Crystal record: LiCoPO4 (Pnma)

The starting structure is Materials Project mp-776295.

VASP relaxed the atoms and the lattice in PBE+U, with PBE PAW potentials (Li_sv, O, P, Co), a 520 eV cutoff, Gaussian smearing of 0.05 eV, U = 3.32 eV on Co d and 3×4×5 k-points along the computed cell's own vectors. r2SCAN was run once at that geometry, with no U, from the same starting spins. The spins are collinear and spin–orbit coupling is left out, so no moment has an orbital part. An atom's moment is the part within a sphere round it, so the atoms' moments needn't add up to the cell's. In a test, such moments on V to Ni lay typically 0.2 to 0.4 μB from measured ordered moments. In a test, a search of spin orders like the one below ended with antiparallel spins for three in four known antiferromagnets, and with parallel ones for seven in eight ferromagnets.

Computing times, on virtual CPUs of a shared Intel Xeon server
Method | k-points | Work | Runs | Total CPU time
PBE+U (VASP) | 3×4×5 | 1 cell of 28 atoms, relaxed | 6 | 10 h
r2SCAN (VASP) | 3×4×5 | 1 cell of 28 atoms, fixed geometry | 1 | 2 h
A total includes any relaxation, mostly from another method's geometry, and further runs for band edges, spin states, other properties or references, whose cells and meshes can differ.

The PBE+U formation energy is against the pure elements, each relaxed by the same method but with no U on Co. It includes the fitted corrections of Wang et al. (2021) that the Materials Project uses: −0.687 eV for each O and −1.638 eV for each Co. In a test on known compounds, such values lay typically 0.05 eV per atom from measured enthalpies, and over 0.18 in one case of ten. It doesn't show whether the crystal is stable against other compounds.

The crystal is orthorhombic (Pnma). Its 28-atom cell in extended XYZ format, in Å:
28
Lattice="9.1174 0 0 0 6.3615 0 0 0 4.905" pbc="T T T"
Li 6.058 1.59 2.302
Li 7.618 4.771 4.754
Li 1.499 1.59 0.151
Li 3.06 4.771 2.603
O 5.815 4.771 3.839
O 7.861 1.59 1.386
O 1.256 4.771 3.519
O 3.303 1.59 1.066
O 5.918 1.59 4.52
O 7.759 4.771 2.068
O 1.359 1.59 2.837
O 3.2 4.771 0.385
O 5.646 3.489 1.659
O 5.646 6.053 1.659
O 8.03 0.308 4.111
O 8.03 2.872 4.111
O 1.088 3.489 0.794
O 1.088 6.053 0.794
O 3.471 0.308 3.246
O 3.471 2.872 3.246
P 6.192 4.771 2.32
P 7.484 1.59 4.773
P 1.634 4.771 0.132
P 2.925 1.59 2.585
Co 4.559 0 0
Co 0 0 2.452
Co 4.559 3.181 0
Co 0 3.181 2.452

Spin moments in μB, in the same order of atoms:
PBE+U: 0.00 0.00 0.00 0.00 0.04 −0.04 −0.04 0.04 0.05 −0.05 −0.05 0.05 0.03 0.03 −0.03 −0.03 −0.03 −0.03 0.03 0.03 0.00 0.00 0.00 0.00 2.75 −2.75 2.75 −2.75
r2SCAN: 0.00 0.00 0.00 0.00 0.05 −0.05 −0.05 0.05 0.06 −0.06 −0.06 0.06 0.04 0.04 −0.04 −0.04 −0.04 −0.04 0.04 0.04 0.00 0.00 0.00 0.00 2.71 −2.71 2.71 −2.71

Property | Method and value
Net spin moment of the 28-atom cell | PBE+U gives 0.00 μB, r2SCAN gives 0.00 μB
Formation energy | PBE+U gives −2.377 eV/atom
Volume | PBE+U gives 10.16 Å³ per atom

In PBE+U the state given has antiparallel spins that cancel, and a gap at the computed k-points. Its spins started with sizes of 4 μB on Co. The crystal was first relaxed from a start with parallel spins, and two other patterns of signs were then tried at that geometry. The lower lay 3 meV per atom of Co below the first state, so it was relaxed in its turn and is the one given. The first had parallel spins, with a net moment of 12.00 μB for this cell. So small a difference leaves the true order open. The relaxation kept the symmetry of the atoms and their starting spins. Any distortions of under 0.02 Å were then averaged out.